Relaxed structures: Sn3Si3CGe5

In Sn3Si3CGe5, every Sn atom was replaced by Ta or Pb. Each began in the structure of Sn3Si3CGe5, and the atoms and the lattice relaxed within its symmetry.

Pb3Si3CGe5 (P3m1), held on the lattice of Sn3Si3CGe5, relaxed in PBEsol (VASP):
{"group": "P3m1", "cell": {"a": 3.982, "c": 19.753}, "sites": [["C", "1a", 0, 0, 0.8771], ["Ge", "1a", 0, 0, 0.3593], ["Ge", "1b", "1/3", "2/3", 0.0505], ["Ge", "1b", "1/3", "2/3", 0.5543], ["Ge", "1c", "2/3", "1/3", 0.2045], ["Ge", "1c", "2/3", "1/3", 0.7089], ["Pb", "1a", 0, 0, 0.4939], ["Pb", "1a", 0, 0, 0.9903], ["Pb", "1c", "2/3", "1/3", 0.8455], ["Si", "1b", "1/3", "2/3", 0.1686], ["Si", "1b", "1/3", "2/3", 0.6727], ["Si", "1c", "2/3", "1/3", 0.3244]]}
